Computed properties of Cs2Ag2Br3Cl3 (Fmm2)

This crystal was built from Cs2Au2Br3Cl3 (Fmm2; itself made from CsAuBr3 by substitution) by replacing Au by Ag.

PBEsol: plane-wave DFT (VASP), gave the structure
PET-OMAD-S: machine-learned potential, relaxed for itself
PBE+D3(BJ): plane-wave DFT (GPAW), relaxed for itself

Computing times, on virtual CPUs of a shared server
Method | k-points | One run
PBEsol (VASP) | 4×4×4 | not given
PBE+D3(BJ) (GPAW) | 4×4×4 | 3.8 min on 2 CPUs
r2SCAN+D3(BJ) (GPAW) | 4×4×4 | 8.7 min on 8 CPUs
HSE06 (VASP) | 2×2×2 | not given
PET-OMAD-S | n/a | under 1 s on 1 CPU
One run is the wall time to compute the 10-atom cell from scratch, at fixed geometry with those k-points, plus any analysis of its bands, orbitals and charges, which differs between methods.

The formation energy's elemental references include the Br2 molecule.

data_Cs2Ag2Br3Cl3
_symmetry_space_group_name_H-M 'Fmm2'
_symmetry_Int_Tables_number 42
_cell_length_a 10.438
_cell_length_b 10.595
_cell_length_c 10.416
_cell_angle_alpha 90
_cell_angle_beta 90
_cell_angle_gamma 90
loop_
_atom_site_label
_atom_site_fract_x
_atom_site_fract_y
_atom_site_fract_z
Cl1 0.2306 0 0.4983
Cl2 0 0 0.2398
Br1 0 0.2427 0.0011
Br2 0 0 0.7602
Cs1 0.25 0.25 0.2502
Ag1 0 0 0.0055
Ag2 0 0 0.4953

Ag has 3 Br at 2.56 to 2.76 and 3 Cl at 2.41 to 2.81 Å.

Property | PBEsol | PET-OMAD-S | PBE+D3(BJ)
Formation energy (eV/atom) | −1.116 | −1.097 | −1.184
Volume per atom (Å³) | 28.80 | 29.14 | 29.96
Bulk modulus (GPa) | n/a | 19 | n/a

It has no band gap in PBEsol.

At 0 K, PET-OMAD-S finds no imaginary vibration in a supercell of 80 atoms.